Relaxed structures: LiNbFeSn

In LiNbFeSn, a fraction x of the Fe atoms was replaced by Os. Every composition used one cell of 12 atoms with 3 of these sites, and the atoms and the lattice relaxed.

LiNbFeSn (started in F-43m), relaxed in LAK (VASP):
{"group": "Imm2", "cell": {"a": 4.39, "b": 4.39, "c": 6.208}, "sites": [["Fe", "2a", 0, 0, 0.4999], ["Li", "2a", 0, 0, 0.0001], ["Nb", "2b", 0, 0.5, 0.75], ["Sn", "2b", 0, 0.5, 0.25]]}

LiNbFeSn (started in F-43m), relaxed in mBEEF (VASP):
{"group": "Imm2", "cell": {"a": 4.288, "b": 4.294, "c": 6.07}, "sites": [["Fe", "2a", 0, 0, 0.5001], ["Li", "2a", 0, 0, 0], ["Nb", "2b", 0, 0.5, 0.2499], ["Sn", "2b", 0, 0.5, 0.75]]}

Li3Nb3Fe2OsSn3 (Imm2), relaxed in PBEsol (our DFT code):
{"group": "Imm2", "cell": {"a": 4.354, "b": 13.049, "c": 6.172}, "sites": [["Fe", "4d", 0, 0.3324, 0.4992], ["Li", "2a", 0, 0, 0.9982], ["Li", "4d", 0, 0.3395, 0.0009], ["Nb", "2b", 0, 0.5, 0.2569], ["Nb", "4d", 0, 0.1695, 0.2469], ["Os", "2a", 0, 0, 0.5012], ["Sn", "2b", 0, 0.5, 0.7363], ["Sn", "4d", 0, 0.1712, 0.7567]]}

Li3Nb3Fe2OsSn3 (Imm2), relaxed in r2SCAN (our DFT code):
{"group": "Imm2", "cell": {"a": 4.379, "b": 13.124, "c": 6.207}, "sites": [["Fe", "4d", 0, 0.3324, 0.5008], ["Li", "2a", 0, 0, 0.0017], ["Li", "4d", 0, 0.3393, 0.9991], ["Nb", "2b", 0, 0.5, 0.7432], ["Nb", "4d", 0, 0.1695, 0.753], ["Os", "2a", 0, 0, 0.4989], ["Sn", "2b", 0, 0.5, 0.2633], ["Sn", "4d", 0, 0.171, 0.2435]]}

Li3Nb3Fe2OsSn3 (Imm2), relaxed in LAK (VASP):
{"group": "Imm2", "cell": {"a": 4.436, "b": 13.297, "c": 6.284}, "sites": [["Fe", "4d", 0, 0.3325, 0.4996], ["Li", "2a", 0, 0, 0.9983], ["Li", "4d", 0, 0.3388, 0.0007], ["Nb", "2b", 0, 0.5, 0.2556], ["Nb", "4d", 0, 0.1691, 0.2475], ["Os", "2a", 0, 0, 0.5008], ["Sn", "2b", 0, 0.5, 0.7379], ["Sn", "4d", 0, 0.1706, 0.7558]]}

Li3Nb3Fe2OsSn3 (Imm2), relaxed in mBEEF (VASP):
{"group": "Imm2", "cell": {"a": 4.341, "b": 13.013, "c": 6.147}, "sites": [["Fe", "4d", 0, 0.3327, 0.4994], ["Li", "2a", 0, 0, 0.9984], ["Li", "4d", 0, 0.3408, 0.0005], ["Nb", "2b", 0, 0.5, 0.2575], ["Nb", "4d", 0, 0.1696, 0.2468], ["Os", "2a", 0, 0, 0.5012], ["Sn", "2b", 0, 0.5, 0.7374], ["Sn", "4d", 0, 0.1711, 0.7561]]}

Li3Nb3FeOs2Sn3 (Imm2), relaxed in PBEsol (our DFT code):
{"group": "Imm2", "cell": {"a": 4.402, "b": 13.198, "c": 6.242}, "sites": [["Fe", "2a", 0, 0, 0.4981], ["Li", "2a", 0, 0, 0.0025], ["Li", "4d", 0, 0.3263, 0.9987], ["Nb", "2b", 0, 0.5, 0.2435], ["Nb", "4d", 0, 0.1638, 0.2538], ["Os", "4d", 0, 0.3341, 0.5008], ["Sn", "2b", 0, 0.5, 0.764], ["Sn", "4d", 0, 0.1615, 0.7425]]}

Li3Nb3FeOs2Sn3 (Imm2), relaxed in r2SCAN (our DFT code):
{"group": "Imm2", "cell": {"a": 4.427, "b": 13.273, "c": 6.276}, "sites": [["Fe", "2a", 0, 0, 0.4983], ["Li", "2a", 0, 0, 0.0025], ["Li", "4d", 0, 0.3265, 0.9988], ["Nb", "2b", 0, 0.5, 0.2437], ["Nb", "4d", 0, 0.1638, 0.2537], ["Os", "4d", 0, 0.3341, 0.5007], ["Sn", "2b", 0, 0.5, 0.7636], ["Sn", "4d", 0, 0.1617, 0.7428]]}

Li3Nb3FeOs2Sn3 (Imm2), relaxed in mBEEF (VASP):
{"group": "Imm2", "cell": {"a": 4.389, "b": 13.152, "c": 6.212}, "sites": [["Fe", "2a", 0, 0, 0.5022], ["Li", "2a", 0, 0, 0.9954], ["Li", "4d", 0, 0.3259, 0.0015], ["Nb", "2b", 0, 0.5, 0.7566], ["Nb", "4d", 0, 0.1639, 0.7463], ["Os", "4d", 0, 0.334, 0.4995], ["Sn", "2b", 0, 0.5, 0.2375], ["Sn", "4d", 0, 0.1618, 0.2569]]}

LiNbOsSn (F-43m), relaxed in HSE06 (our DFT code):
{"group": "F-43m", "cell": {"a": 6.301}, "sites": [["Li", "4b", 0, 0, 0.5], ["Nb", "4d", 0.25, 0.25, 0.75], ["Os", "4a", 0, 0, 0], ["Sn", "4c", 0.25, 0.25, 0.25]]}

LiNbOsSn (started in F-43m), relaxed in LAK (VASP):
{"group": "Imm2", "cell": {"a": 4.519, "b": 4.522, "c": 6.397}, "sites": [["Li", "2a", 0, 0, 0.9999], ["Nb", "2b", 0, 0.5, 0.2501], ["Os", "2a", 0, 0, 0.5001], ["Sn", "2b", 0, 0.5, 0.7499]]}
